Relaxed structures: CaPtO3

Shear strain was applied to CaPtO3 between [100] and [010]. The strain is the decrease of the right angle between them, in hundredths of a radian. Indices refer to the conventional cell of the ordered crystal (Cmcm). Only the atoms relaxed in the strained cells.

CaPtO3 (Cmcm), +0.75% shear strain between [100] and [010], relaxed in r2SCAN (VASP):
{"group": "P2_1/m", "cell": {"a": 3.151, "b": 7.373, "c": 5.189, "beta": 107.25}, "sites": [["Ca", "2e", 0.2504, 0.75, 0.4987], ["O", "2e", 0.0846, 0.25, 0.1661], ["O", "4f", 0.3739, 0.0471, 0.7436], ["Pt", "2a", 0, 0, 0]]}

CaPtO3 (Cmcm), +0.75% shear strain between [100] and [010], relaxed in PBEsol (VASP):
{"group": "P2_1/m", "cell": {"a": 3.144, "b": 7.332, "c": 5.149, "beta": 107.35}, "sites": [["Ca", "2e", 0.2504, 0.75, 0.4983], ["O", "2e", 0.0854, 0.25, 0.1679], ["O", "4f", 0.3739, 0.0463, 0.7434], ["Pt", "2a", 0, 0, 0]]}

CaPtO3 (Cmcm), +1.5% shear strain between [100] and [010], relaxed in r2SCAN (VASP):
{"group": "P2_1/m", "cell": {"a": 3.151, "b": 7.373, "c": 5.177, "beta": 106.85}, "sites": [["Ca", "2e", 0.2515, 0.75, 0.4988], ["O", "2e", 0.0861, 0.25, 0.166], ["O", "4f", 0.3761, 0.0471, 0.7436], ["Pt", "2a", 0, 0, 0]]}

CaPtO3 (Cmcm), +1.5% shear strain between [100] and [010], relaxed in PBEsol (VASP):
{"group": "P2_1/m", "cell": {"a": 3.144, "b": 7.332, "c": 5.137, "beta": 106.96}, "sites": [["Ca", "2e", 0.2516, 0.75, 0.4984], ["O", "2e", 0.0868, 0.25, 0.1678], ["O", "4f", 0.3761, 0.0463, 0.7434], ["Pt", "2a", 0, 0, 0]]}

CaPtO3 (Cmcm), +2.25% shear strain between [100] and [010], relaxed in r2SCAN (VASP):
{"group": "P2_1/m", "cell": {"a": 3.151, "b": 7.373, "c": 5.166, "beta": 106.46}, "sites": [["Ca", "2e", 0.2526, 0.75, 0.4989], ["O", "2e", 0.0875, 0.25, 0.1659], ["O", "4f", 0.3782, 0.0471, 0.7436], ["Pt", "2a", 0, 0, 0]]}

CaPtO3 (Cmcm), +2.25% shear strain between [100] and [010], relaxed in PBEsol (VASP):
{"group": "P2_1/m", "cell": {"a": 3.144, "b": 7.332, "c": 5.126, "beta": 106.57}, "sites": [["Ca", "2e", 0.2529, 0.75, 0.4985], ["O", "2e", 0.0883, 0.25, 0.1677], ["O", "4f", 0.3783, 0.0462, 0.7434], ["Pt", "2a", 0, 0, 0]]}
